Relaxed structures: GaAs

One point defect at a time was put into GaAs: As vacancy; Ga interstitial. The perfect cell has 32 atoms. Its lattice was held, and the atoms relaxed.

A neutral As vacancy in GaAs (F-43m), 32-atom cell, spin-polarized, relaxed in PBE (GPAW):
{"group": "Fmm2", "cell": {"a": 16.314, "b": 16.314, "c": 11.536}, "sites": [["As", "4a", 0, 0, 0.2496], ["As", "8b", 0.25, 0.25, 0.2493], ["As", "8c", 0, 0.242, 0.7568], ["As", "8d", 0.2489, 0, 0.2567], ["As", "16e", 0.1203, 0.1237, 0.9979], ["As", "16e", 0.1239, 0.1277, 0.501], ["Ga", "8c", 0, 0.0967, 0.8558], ["Ga", "8c", 0, 0.1268, 0.3723], ["Ga", "8d", 0.126, 0, 0.1236], ["Ga", "8d", 0.1386, 0, 0.6145], ["Ga", "16e", 0.1217, 0.2472, 0.128], ["Ga", "16e", 0.2471, 0.127, 0.8792]]}

A neutral Ga interstitial in GaAs (F-43m), 32-atom cell, relaxed in PBE (GPAW):
{"group": "I-43m", "cell": {"a": 11.536}, "sites": [["As", "8c", 0.1308, 0.1308, 0.8692], ["As", "24g", 0.123, 0.3751, 0.6249], ["Ga", "2a", 0, 0, 0], ["Ga", "8c", 0.2439, 0.2439, 0.2439], ["Ga", "12d", 0, 0.25, 0.5], ["Ga", "12e", 0, 0, 0.2565]]}
